NiRh2F8 (P21/c)

The starting structure is that of ZnAu2F8 (P21/c), with Zn replaced by Ni, and Au replaced by Rh.

Method
VASP relaxed the atoms and the lattice in PBE+U, with PBE PAW potentials (F, Ni_pv, Rh_pv), a 520 eV cutoff, Gaussian smearing of 0.05 eV, U = 6.2 eV on Ni d and 4×5×2 k-points along the computed cell's own vectors. r2SCAN was run once at that geometry, with no U, from the same starting spins. The spins are collinear and spin–orbit coupling is left out, so no moment has an orbital part. An atom's moment is the part within a sphere round it, so the atoms' moments needn't add up to the cell's. In a test, such moments on V to Ni lay typically 0.2 to 0.4 μB from measured ordered moments. In a test, a search of spin orders like the one below ended with antiparallel spins for three in four known antiferromagnets, and with parallel ones for seven in eight ferromagnets.

Computing times, on virtual CPUs of a shared Intel Xeon server
Method | k-points | Work | Runs | Total CPU time
PBE+U (VASP) | 4×5×2 | 1 cell of 22 atoms, relaxed | 6 | 7.2 h
r2SCAN (VASP) | 4×5×2 | 1 cell of 22 atoms, fixed geometry | 1 | 9 h
A total includes any relaxation, mostly from another method's geometry, and further runs for band edges, spin states, other properties or references, whose cells and meshes can differ.

A machine-learned potential finds that the relaxed structure, once disturbed, distorts and gains about 52 meV per atom or more. The atoms moved far, or the cell changed much in shape, as it relaxed. So its bonds may not be those of the starting structure. In a metal, r2SCAN tends to overstate moments. The PBE+U formation energy is against the pure elements, each relaxed by the same method but with no U on Ni. It includes the fitted corrections of Wang et al. (2021) that the Materials Project uses: −0.462 eV for each F and −2.541 eV for each Ni. In a test on known compounds, such values lay typically 0.05 eV per atom from measured enthalpies, and over 0.18 in one case of ten. It doesn't show whether the crystal is stable against other compounds.

Results
Property | Method and value
Net spin moment of the 22-atom cell | PBE+U gives 5.60 μB, r2SCAN gives 4.00 μB
Formation energy | PBE+U gives −1.815 eV/atom
Volume | PBE+U gives 12.54 Å³ per atom

In PBE+U the state given has parallel spins, and no gap or one of under 0.1 eV. Its spins started with sizes of 3 μB on Ni and 1 μB on Rh. The crystal was first relaxed from a start with parallel spins, and one other pattern of signs was then tried at that geometry. The first state is the one given. The other had antiparallel spins that cancel, and lay 14 meV per atom of Ni above it. An order that wasn't tried may lie lower. The relaxation kept the symmetry of the atoms and their starting spins. Any distortions of under 0.02 Å were then averaged out. r2SCAN reached another spin state than PBE+U did.

Structure
The crystal is monoclinic, P21/c (No. 14), with a = 5.770 Å, b = 4.355 Å, c = 11.548 Å, β = 108.0°. These and the sites are of the conventional cell, and the computed one has 22 atoms.

Element | Site | Position | Spin moment in PBE+U (μB) | Spin moment in r2SCAN (μB)
F | 4e | 0.5969, 0.2713, 0.1627 | 0.05 | 0.03
F | 4e | 0.1747, 0.2289, 0.4511 | 0.05 | 0.04
F | 4e | 0.3290, 0.7780, 0.0851 | 0.05 | 0.03
F | 4e | 0.0969, 0.2495, 0.2013 | 0.01 | 0.00
Ni | 2d | 1/2, 0, 1/2 | 1.84 | 1.75
Rh | 4e | 0.1231, 0.7507, 0.1886 | 0.30 | 0.02